Relaxed structures: Hf4ZnGaN2

One point defect at a time was put into Hf4ZnGaN2: Zn vacancy; Ga vacancy; Hf vacancy (site 2 of 2). The perfect cell has 32 atoms. Its lattice was held, and the atoms relaxed.

A neutral Zn vacancy in Hf4ZnGaN2 (P-6m2), 32-atom cell, relaxed in r2SCAN:
{"group": "P-6m2", "cell": {"a": 6.43, "c": 13.792}, "sites": [["Ga", "1b", 0, 0, 0.5], ["Ga", "3k", 0.0029, 0.5014, 0.5], ["Hf", "2g", 0, 0, 0.1601], ["Hf", "2h", "1/3", "2/3", 0.3397], ["Hf", "6n", 0.0025, 0.5013, 0.1557], ["Hf", "6n", 0.3335, 0.1668, 0.3395], ["N", "2i", "2/3", "1/3", 0.2459], ["N", "6n", 0.1671, 0.3341, 0.2486], ["Zn", "3j", 0.309, 0.1545, 0]]}

A neutral Zn vacancy in Hf4ZnGaN2 (P-6m2), 32-atom cell, relaxed in PBEsol:
{"group": "P-6m2", "cell": {"a": 6.391, "c": 13.73}, "sites": [["Ga", "1b", 0, 0, 0.5], ["Ga", "3k", 0.003, 0.5015, 0.5], ["Hf", "2g", 0, 0, 0.16], ["Hf", "2h", "1/3", "2/3", 0.3388], ["Hf", "6n", 0.001, 0.5005, 0.1557], ["Hf", "6n", 0.3337, 0.1669, 0.3388], ["N", "2i", "2/3", "1/3", 0.2462], ["N", "6n", 0.1672, 0.3343, 0.2482], ["Zn", "3j", 0.3116, 0.1558, 0]]}

A neutral Ga vacancy in Hf4ZnGaN2 (P-6m2), 32-atom cell, relaxed in r2SCAN:
{"group": "P-6m2", "cell": {"a": 6.43, "c": 13.792}, "sites": [["Ga", "3k", 0.5025, 0.0049, 0.5], ["Hf", "2g", 0, 0, 0.1613], ["Hf", "2h", "1/3", "2/3", 0.3433], ["Hf", "6n", 0.0002, 0.5001, 0.1617], ["Hf", "6n", 0.3287, 0.1643, 0.3429], ["N", "2i", "2/3", "1/3", 0.254], ["N", "6n", 0.1678, 0.3356, 0.2509], ["Zn", "1c", "1/3", "2/3", 0], ["Zn", "3j", 0.3368, 0.1684, 0]]}

A neutral Ga vacancy in Hf4ZnGaN2 (P-6m2), 32-atom cell, relaxed in PBEsol:
{"group": "P-6m2", "cell": {"a": 6.391, "c": 13.73}, "sites": [["Ga", "3k", 0.0057, 0.5029, 0.5], ["Hf", "2g", 0, 0, 0.1625], ["Hf", "2h", "1/3", "2/3", 0.3417], ["Hf", "6n", 0.3303, 0.1651, 0.3431], ["Hf", "6n", 0.5002, 0.0004, 0.1621], ["N", "2i", "2/3", "1/3", 0.2547], ["N", "6n", 0.1674, 0.3349, 0.2513], ["Zn", "1c", "1/3", "2/3", 0], ["Zn", "3j", 0.3353, 0.1677, 0]]}

A neutral Hf vacancy (site 2 of 2) in Hf4ZnGaN2 (P-6m2), 32-atom cell, relaxed in r2SCAN:
{"group": "P3m1", "cell": {"a": 6.43, "c": 13.792}, "sites": [["Ga", "1a", 0, 0, 0.4982], ["Ga", "3d", 0.5079, 0.0157, 0.4991], ["Hf", "1a", 0, 0, 0.8403], ["Hf", "1b", "1/3", "2/3", 0.35], ["Hf", "1b", "1/3", "2/3", 0.6554], ["Hf", "3d", 0.0013, 0.5006, 0.8393], ["Hf", "3d", 0.0077, 0.5038, 0.1625], ["Hf", "3d", 0.327, 0.1635, 0.3357], ["Hf", "3d", 0.3327, 0.1664, 0.6595], ["N", "1c", "2/3", "1/3", 0.2453], ["N", "1c", "2/3", "1/3", 0.7495], ["N", "3d", 0.1671, 0.3342, 0.7496], ["N", "3d", 0.175, 0.35, 0.2547], ["Zn", "1b", "1/3", "2/3", 0.0001], ["Zn", "3d", 0.3457, 0.1729, 0.0001]]}

A neutral Hf vacancy (site 2 of 2) in Hf4ZnGaN2 (P-6m2), 32-atom cell, relaxed in PBEsol:
{"group": "P3m1", "cell": {"a": 6.391, "c": 13.73}, "sites": [["Ga", "1a", 0, 0, 0.4983], ["Ga", "3d", 0.5067, 0.0135, 0.4992], ["Hf", "1a", 0, 0, 0.8398], ["Hf", "1b", "1/3", "2/3", 0.3491], ["Hf", "1b", "1/3", "2/3", 0.6563], ["Hf", "3d", 0.0017, 0.5008, 0.8396], ["Hf", "3d", 0.0083, 0.5042, 0.1625], ["Hf", "3d", 0.3281, 0.164, 0.3354], ["Hf", "3d", 0.3333, 0.1666, 0.6601], ["N", "1c", "2/3", "1/3", 0.2455], ["N", "1c", "2/3", "1/3", 0.7502], ["N", "3d", 0.1672, 0.3344, 0.7497], ["N", "3d", 0.1741, 0.3482, 0.2539], ["Zn", "1b", "1/3", "2/3", 0.0002], ["Zn", "3d", 0.3402, 0.1701, 0.9998]]}
